Relaxed structures: Y5Sc3

One point defect at a time was put into Y5Sc3: Sc vacancy (next to 4 Sc and 8 Y); Sc-on-Y antisite (site 2 of 4); Y interstitial. The perfect cell has 32 atoms. Its lattice was held, and the atoms relaxed.

Y5Sc3 (P4mm), relaxed in r2SCAN:
{"group": "P4mm", "cell": {"a": 4.982, "c": 9.665}, "sites": [["Sc", "1a", 0, 0, 0.5277], ["Sc", "2c", 0, 0.5, 0.7557], ["Y", "1a", 0, 0, 0.997], ["Y", "1b", 0.5, 0.5, 0.5277], ["Y", "1b", 0.5, 0.5, 0.9977], ["Y", "2c", 0, 0.5, 0.2686]]}

Y5Sc3 (P4mm), relaxed in PBEsol:
{"group": "P4mm", "cell": {"a": 4.839, "c": 9.571}, "sites": [["Sc", "1b", 0.5, 0.5, 0.5247], ["Sc", "2c", 0, 0.5, 0.7568], ["Y", "1a", 0, 0, 0.0004], ["Y", "1a", 0, 0, 0.5243], ["Y", "1b", 0.5, 0.5, 0.0007], ["Y", "2c", 0, 0.5, 0.2675]]}

A neutral Sc vacancy (next to 4 Sc and 8 Y) in Y5Sc3 (P4mm), 32-atom cell, relaxed in r2SCAN:
{"group": "I4mm", "cell": {"a": 9.964, "c": 19.33}, "sites": [["Sc", "2a", 0, 0, 0.9855], ["Sc", "4b", 0, 0.5, 0.4865], ["Sc", "8d", 0, 0.2519, 0.8715], ["Sc", "8d", 0, 0.2524, 0.3731], ["Y", "2a", 0, 0, 0.2514], ["Y", "2a", 0, 0, 0.7517], ["Y", "4b", 0, 0.5, 0.2505], ["Y", "8c", 0.2425, 0.2425, 0.9858], ["Y", "8c", 0.2492, 0.2492, 0.252], ["Y", "8d", 0, 0.2509, 0.6157], ["Y", "8d", 0, 0.2511, 0.115]]}

A neutral Sc vacancy (next to 4 Sc and 8 Y) in Y5Sc3 (P4mm), 32-atom cell, relaxed in PBEsol:
{"group": "I4mm", "cell": {"a": 9.677, "c": 19.142}, "sites": [["Sc", "2a", 0, 0, 0.9869], ["Sc", "4b", 0, 0.5, 0.488], ["Sc", "8d", 0, 0.2522, 0.8717], ["Sc", "8d", 0, 0.2533, 0.3709], ["Y", "2a", 0, 0, 0.2491], ["Y", "2a", 0, 0, 0.7505], ["Y", "4b", 0, 0.5, 0.249], ["Y", "8c", 0.2465, 0.2465, 0.9877], ["Y", "8c", 0.2498, 0.2498, 0.2505], ["Y", "8d", 0, 0.2507, 0.1155], ["Y", "8d", 0, 0.2511, 0.6173]]}

A neutral Sc-on-Y antisite (site 2 of 4) in Y5Sc3 (P4mm), 32-atom cell, relaxed in r2SCAN:
{"group": "I4mm", "cell": {"a": 9.964, "c": 19.33}, "sites": [["Sc", "2a", 0, 0, 0.237], ["Sc", "8c", 0.2483, 0.2483, 0.2362], ["Sc", "8d", 0, 0.2445, 0.1238], ["Sc", "8d", 0, 0.2497, 0.6226], ["Y", "2a", 0, 0, 0], ["Y", "2a", 0, 0, 0.5015], ["Y", "2a", 0, 0, 0.7368], ["Y", "4b", 0, 0.5, 0.0017], ["Y", "4b", 0, 0.5, 0.2352], ["Y", "8c", 0.2499, 0.2499, 0.5015], ["Y", "8d", 0, 0.2475, 0.364], ["Y", "8d", 0, 0.2512, 0.8652]]}

A neutral Sc-on-Y antisite (site 2 of 4) in Y5Sc3 (P4mm), 32-atom cell, relaxed in PBEsol:
{"group": "I4mm", "cell": {"a": 9.677, "c": 19.142}, "sites": [["Sc", "2a", 0, 0, 0.2381], ["Sc", "8c", 0.2481, 0.2481, 0.2376], ["Sc", "8d", 0, 0.2458, 0.123], ["Sc", "8d", 0, 0.2501, 0.6219], ["Y", "2a", 0, 0, 0.5001], ["Y", "2a", 0, 0, 0.738], ["Y", "2a", 0, 0, 0.9993], ["Y", "4b", 0, 0.5, 0.2374], ["Y", "4b", 0, 0.5, 0.5], ["Y", "8c", 0.25, 0.25, 0.4997], ["Y", "8d", 0, 0.2478, 0.3649], ["Y", "8d", 0, 0.2507, 0.866]]}

A neutral Y interstitial in Y5Sc3 (P4mm), 32-atom cell, relaxed in r2SCAN:
33
Lattice="0 9.9638 0 -9.9638 0 0 4.9819 4.9819 9.6652" pbc="T T T"
Y -0.033 4.913 0.138
Y -2.632 7.473 0.148
Y -0.033 10.032 0.138
Y -5.241 0.089 0.154
Y -5.241 4.893 0.154
Sc -7.635 2.491 2.328
Sc -4.778 2.491 2.43
Y -0.591 2.491 2.415
Sc -7.606 5.352 2.425
Sc -7.606 9.593 2.425
Sc -2.673 5.062 2.477
Sc -5.087 7.473 2.471
Sc -0.175 7.473 2.475
Sc -2.673 9.884 2.477
Y -5.261 4.867 4.6
Y -0.008 4.896 4.605
Sc -2.645 7.473 4.646
Y -0.008 10.05 4.605
Y -5.261 10.078 4.6
Sc -2.688 2.491 4.795
Sc 2.367 7.473 4.768
Sc 2.359 12.455 5.076
Y -2.634 4.945 7.005
Y -5.15 7.473 7.04
Y -0.124 7.473 6.992
Y -2.634 10.001 7.005
Y 2.347 5.005 7.25
Y 2.347 9.941 7.25
Y -5.118 12.455 7.248
Y -0.149 12.455 7.234
Y -2.617 7.473 9.182
Y 2.284 7.473 9.588
Y -2.623 12.455 9.613

A neutral Y interstitial in Y5Sc3 (P4mm), 32-atom cell, relaxed in PBEsol:
33
Lattice="0 9.6773 0 -9.6773 0 0 4.8386 4.8386 9.5708" pbc="T T T"
Y -5.079 0.083 0.134
Y -0.052 0.052 0.101
Y -5.079 4.755 0.134
Y -0.052 4.787 0.101
Y -2.575 7.258 0.067
Sc -7.348 2.419 2.323
Sc -4.561 2.419 2.4
Y -0.54 2.419 2.394
Sc -2.579 4.935 2.422
Sc -7.412 5.24 2.398
Sc -4.924 7.258 2.421
Sc -0.209 7.258 2.419
Sc -7.412 9.276 2.398
Sc -2.579 9.581 2.422
Y -5.09 4.742 4.572
Y -0.039 4.781 4.602
Sc -2.574 7.258 4.637
Y -0.039 9.735 4.602
Y -5.09 9.773 4.572
Sc 2.281 7.258 4.735
Sc -2.59 2.419 4.756
Sc 2.272 12.097 5.039
Y -2.568 4.808 6.989
Y -5.015 7.258 7.007
Y -0.121 7.258 6.993
Y -2.568 9.708 6.989
Y 2.273 4.865 7.15
Y 2.273 9.651 7.15
Y -4.963 12.097 7.145
Y -0.169 12.097 7.137
Y -2.563 7.258 9.128
Y 2.249 7.258 9.49
Y -2.558 12.097 9.508
